Orthorhombic WIr2Rh from first principles

WIr2Rh was built from WIr3 (P63/mmc) by replacing 33.3% of the Ir by Rh in an ordered pattern.

How was it computed?
The DFT code relaxed the cell in r2SCAN, with the DFT code's soft PAW datasets, plane waves to 500 eV, Gaussian smearing of 0.1 eV. A copy was also relaxed with the hybrid HSE06, PBEsol and the machine-learned potential PET-OMat-S.

Computing times, on virtual CPUs of a shared AMD EPYC server
Method | k-points | One run
r2SCAN | 8×8×9 | 80 s on 1 CPU
PBEsol | 8×8×9 | 50 s on 1 CPU
HSE06 | 7×7×7 | 36 s on 8 CPUs
PET-OMat-S | n/a | under 1 s on 1 CPU
One run is the wall time to compute the 8-atom cell from scratch, at fixed geometry with those k-points, plus any analysis of its bands, orbitals and charges, which differs between methods.

HSE06 tends to make a metal's bands too wide and its moments too large, so a GGA is often nearer to measurement. The density of states is a broadened average over interpolated bands, and can be 20% or more from the value at the Fermi level itself.

Where are the atoms?
The crystal is orthorhombic, Cmcm (No. 63), with a = 5.504 Å, b = 9.497 Å, c = 4.379 Å. Its sites are W 4c (0, 0.666, 1/4); Ir 8g (0.252, 0.416, 1/4); Rh 4c (0, 0.166, 1/4).

What is known of its stability?
At 0 K, r2SCAN finds no imaginary vibration at the zone centre. Its r2SCAN energy of mixing from WIr3 and WRh3 in the P63/mmc structure is −7 meV/atom.

What does the calculation predict?
Property | r2SCAN | HSE06 | PBEsol | PET-OMat-S
Formation energy (eV/atom) | −0.342 | −0.402 | −0.350 | −0.362
Volume per atom (Å³) | 14.31 | 14.10 | 14.15 | 14.58
Bulk modulus (GPa) | n/a | n/a | 365 | 328
Density of states within 0.4 eV of E_F (states/eV per atom) | 0.61 | 0.47 | 0.62 | n/a
Shear modulus (GPa) | n/a | n/a | 195 | 179
Debye temperature from elasticity (K) | n/a | n/a | 431 | 415

It has no band gap in r2SCAN, and the states at the Fermi level are mainly Ir d, Rh d and W d. It has none in HSE06 either.